YNi3Ga2 (P6/mmm)

The starting structure is Materials Project mp-30659.

Method
VASP relaxed the atoms and the lattice in PBE, with PBE PAW potentials (Ni_pv, Ga_d, Y_sv), a 520 eV cutoff, Gaussian smearing of 0.1 eV and 4×4×7 k-points along the computed cell's own vectors. The spins are collinear and spin–orbit coupling is left out, so no moment has an orbital part. An atom's moment is the part within a sphere round it, so the atoms' moments needn't add up to the cell's.

Computing times, on virtual CPUs of a shared server
Method | k-points | Work | Runs | Total CPU time
PBE (VASP) | 4×4×7 | 1 cell of 18 atoms, relaxed | 4 | 3.7 h
A total includes any relaxation, mostly from another method's geometry, and further runs for band edges, spin states, other properties or references, whose cells and meshes can differ.

The PBE formation energy is against the pure elements, each relaxed by the same method, and has no fitted corrections. In a test on known compounds, such values lay typically 0.05 eV per atom from measured enthalpies, and over 0.18 in one case of ten. It doesn't show whether the crystal is stable against other compounds.

Structure
The crystal is hexagonal (P6/mmm). Its 18-atom cell in fractional coordinates:
a, b, c = 8.912, 8.912, 3.934 Å; α, β, γ = 90°, 90°, 120°
Ni 0.1803 0.3605 0
Ni 0.8197 0.6395 0
Ni 0.1803 0.8197 0
Ni 0.6395 0.8197 0
Ni 0.3605 0.1803 0
Ni 0.8197 0.1803 0
Ni 0.5 0 0
Ni 0 0.5 0
Ni 0.5 0.5 0
Ga 0.3154 0.3154 0.5
Ga 0.6846 0 0.5
Ga 0.6846 0.6846 0.5
Ga 0 0.3154 0.5
Ga 0 0.6846 0.5
Ga 0.3154 0 0.5
Y 0 0 0
Y 0.3333 0.6667 0.5
Y 0.6667 0.3333 0.5

Spin moments in μB, in the same order of atoms:
PBE: 0.00 0.00 0.00 0.00 0.00 0.00 0.00 0.00 0.00 0.00 0.00 0.00 0.00 0.00 0.00 0.00 0.00 0.00

Results
Net spin moment of the 18-atom cell: PBE gives 0.00 μB
Formation energy: PBE gives −0.551 eV/atom
Volume: PBE gives 15.04 Å³ per atom

In PBE the state given has no atom with a moment of 0.1 μB or more, and no gap or one of under 0.1 eV. Its spins started with sizes of 1.5 μB on Ni. The crystal was first relaxed from a start with parallel spins, and two other patterns of signs were then tried at that geometry. Both ended with much the same moments as the first. An order that wasn't tried may lie lower. The relaxation kept the symmetry of the atoms and their starting spins. Any distortions of under 0.02 Å were then averaged out.

Experiment
The measured lattice constant a is 8.68 Å (Drasner et al., 2008; one of 2 reports), while PBE gives 8.912 Å. The measured lattice constant c is 4.115 Å (Fremy et al., 1985; one of 2 reports), while PBE gives 3.934 Å.